Crystal record: Y4ZrSc3P4 (C2/m)

This crystal was built from YScP (I4/mmm) by replacing 25% of the Sc by Zr in an ordered pattern.

Method
We optimised the atoms and lattice with plane-wave r2SCAN, keeping the symmetry. For comparison we relaxed it with PBEsol and the machine-learned potential MACE-MPA-0.

Computing times, on virtual CPUs of a shared AMD EPYC server
Method | k-points | One run
r2SCAN | 6×6×6 | 2.5 min on 1 CPU
PBEsol | 6×6×6 | 79 s on 1 CPU
MACE-MPA-0 | n/a | under 1 s on 1 CPU
One run is the wall time to compute the 12-atom cell from scratch, at fixed geometry with those k-points, plus any analysis of its bands, orbitals and charges, which differs between methods.

The formation energy's elemental references include orthorhombic P. The density of states is a broadened average over interpolated bands, and can be 20% or more from the value at the Fermi level itself.

Structure
data_Y4ZrSc3P4
_symmetry_space_group_name_H-M 'C2/m'
_symmetry_Int_Tables_number 12
_cell_length_a 5.72
_cell_length_b 15.326
_cell_length_c 5.72
_cell_angle_alpha 90
_cell_angle_beta 90.09
_cell_angle_gamma 90
loop_
_atom_site_label
_atom_site_fract_x
_atom_site_fract_y
_atom_site_fract_z
P1 0.2503 0.3716 0.2502
Zr1 0 0.5 0
Sc1 0 0 0.5
Sc2 0 0.5 0.5
Sc3 0 0 0
Y1 0.2517 0.1782 0.2481

Properties
Property | r2SCAN | PBEsol | MACE-MPA-0
Formation energy (eV/atom) | −1.196 | −1.146 | −1.090
Volume per atom (Å³) | 20.89 | 20.07 | 20.71
Bulk modulus (GPa) | n/a | 95 | 84
Density of states within 0.4 eV of E_F (states/eV per atom) | 1.00 | 1.03 | n/a
Shear modulus (GPa) | n/a | 63 | 54
Debye temperature from elasticity (K) | n/a | 436 | 406

It has no band gap in r2SCAN, and the states at the Fermi level are mainly Y d and Sc d.

Stability
At 0 K, r2SCAN finds no imaginary vibration at the zone centre. Its r2SCAN energy of mixing from YScP and YZrP in the I4/mmm structure is +9 meV/atom.